Crystal record: Cd2Sn2C3 (R3m)

The starting structure is that of Al4C3 (R3m), with Al replaced by equal parts of Cd and Sn in one ordered arrangement.

How was it computed?
Structure relaxed by PBEsol in the program VASP. Relaxed separately: the machine-learned potential SevenNet-l3i5.

Computing times, on virtual CPUs of a shared server
Method | k-points | One run
PBEsol (VASP) | 11×11×11 | 3.8 min on 2 CPUs
r2SCAN+rVV10 (VASP) | 11×11×11 | 9.7 min on 6 CPUs
SevenNet-l3i5 | n/a | under 1 s on 1 CPU
One run is the wall time to compute the 7-atom cell from scratch, at fixed geometry with those k-points, plus any analysis of its bands, orbitals and charges, which differs between methods.

A machine-learned potential finds that this structure, once disturbed, distorts and gains at least 94 meV per atom. The density of states is a broadened average over interpolated bands, and can be 20% or more from the value at the Fermi level itself. The formation energy's elemental references include diamond-cubic C.

Where are the atoms?
The crystal is trigonal (R3m). Its primitive cell in JSON:
{"lattice_angstrom": [[3.6912, 0.0, 0.0], [-1.8456, -3.1967, 0.0], [0.0, 2.1311, -9.835]], "species": ["C", "C", "C", "Cd", "Cd", "Sn", "Sn"], "fractional": [[0.7907, 0.5814, 0.3721], [0.2227, 0.4455, 0.6682], [0.9934, 0.9868, 0.9802], [0.7119, 0.4239, 0.1358], [0.1158, 0.2317, 0.3475], [0.2972, 0.5944, 0.8916], [0.8652, 0.7303, 0.5955]]}

What is known of its stability?
At 0 K, SevenNet-l3i5 finds it unstable against strain. In PBEsol it is unstable against its elements.

What does the calculation predict?
Property | Method and value
Formation energy (eV/atom) | PBEsol gives 1.097, SevenNet-l3i5 gives 0.985
Volume per atom (Å³) | PBEsol gives 16.58, SevenNet-l3i5 gives 16.97
Density of states at E_F (states/eV per atom) | PBEsol gives 0.21

It has no band gap in PBEsol.